Relaxed structures: Li2MnF6

Biaxial strain was applied to Li2MnF6 in the (001) plane. Positive strain is tensile. The atoms and the rest of the lattice relaxed, so that the only stress is the imposed one.

Li2MnF6 (P42/mnm), -0.8% biaxial strain in the (001) plane, spin-polarized, relaxed in PBEsol (VASP):
{"group": "P4_2/mnm", "cell": {"a": 4.533, "c": 8.819}, "sites": [["F", "4f", 0.2171, 0.7829, 0.5], ["F", "8j", 0.1914, 0.8086, 0.1516], ["Li", "4e", 0, 0, 0.3364], ["Mn", "2a", 0, 0, 0]]}

Li2MnF6 (P42/mnm), -1.6% biaxial strain in the (001) plane, spin-polarized, relaxed in PBEsol (VASP):
{"group": "P4_2/mnm", "cell": {"a": 4.497, "c": 8.859}, "sites": [["F", "4f", 0.2155, 0.7845, 0.5], ["F", "8j", 0.192, 0.808, 0.1515], ["Li", "4e", 0, 0, 0.336], ["Mn", "2a", 0, 0, 0]]}

Li2MnF6 (P42/mnm), -2.4% biaxial strain in the (001) plane, spin-polarized, relaxed in PBEsol (VASP):
{"group": "P4_2/mnm", "cell": {"a": 4.46, "c": 8.902}, "sites": [["F", "4f", 0.2138, 0.7862, 0.5], ["F", "8j", 0.1926, 0.8074, 0.1514], ["Li", "4e", 0, 0, 0.3354], ["Mn", "2a", 0, 0, 0]]}

Li2MnF6 (P42/mnm), -2.4% biaxial strain in the (001) plane, other dimensions held, spin-polarized, relaxed in PBEsol (VASP):
{"group": "P4_2/mnm", "cell": {"a": 4.46, "c": 8.78}, "sites": [["F", "4f", 0.2139, 0.7861, 0.5], ["F", "8j", 0.193, 0.807, 0.1528], ["Li", "4e", 0, 0, 0.3357], ["Mn", "2a", 0, 0, 0]]}
